Relaxed structures: LiCaSb

One point defect at a time was put into strained LiCaSb: Li vacancy; Ca interstitial. The perfect cell has 24 atoms. Its lattice was held, and the atoms relaxed.

LiCaSb (P4/nmm), under +1% of biaxial strain in the (001) plane (on the ordered crystal's own axes), relaxed in PBEsol (VASP):
{"group": "P4/nmm", "origin": 2, "cell": {"a": 4.525, "c": 7.2}, "sites": [["Ca", "2c", 0.25, 0.25, 0.3265], ["Li", "2a", 0.25, 0.75, 0], ["Sb", "2c", 0.25, 0.25, 0.7655]]}

A neutral Li vacancy in LiCaSb (P4/nmm), under +1% of biaxial strain in the (001) plane (on the ordered crystal's own axes), 24-atom cell, relaxed in PBEsol (VASP):
{"group": "I-4m2", "cell": {"a": 9.05, "c": 14.399}, "sites": [["Ca", "8i", 0, 0.2406, 0.8461], ["Ca", "8i", 0, 0.2525, 0.3331], ["Li", "2b", 0, 0, 0.5], ["Li", "4f", 0, 0.5, 0.5023], ["Li", "8g", 0.245, 0.245, 0.5], ["Sb", "8i", 0, 0.2487, 0.6213], ["Sb", "8i", 0, 0.2535, 0.1128]]}

A neutral Ca interstitial in LiCaSb (P4/nmm), under +1% of biaxial strain in the (001) plane (on the ordered crystal's own axes), 24-atom cell, spin-polarized, relaxed in PBEsol (VASP):
{"group": "Imm2", "cell": {"a": 9.05, "b": 9.05, "c": 14.399}, "sites": [["Ca", "2b", 0, 0.5, 0.7505], ["Ca", "4c", 0.236, 0, 0.9039], ["Ca", "4c", 0.2388, 0, 0.4278], ["Ca", "4d", 0, 0.2567, 0.0994], ["Ca", "4d", 0, 0.2664, 0.5651], ["Li", "2a", 0, 0, 0.2474], ["Li", "2b", 0, 0.5, 0.2531], ["Li", "4d", 0, 0.1228, 0.7379], ["Li", "8e", 0.2488, 0.2369, 0.2501], ["Sb", "4c", 0.2354, 0, 0.6457], ["Sb", "4c", 0.2416, 0, 0.1213], ["Sb", "4d", 0, 0.248, 0.3576], ["Sb", "4d", 0, 0.2609, 0.8906]]}
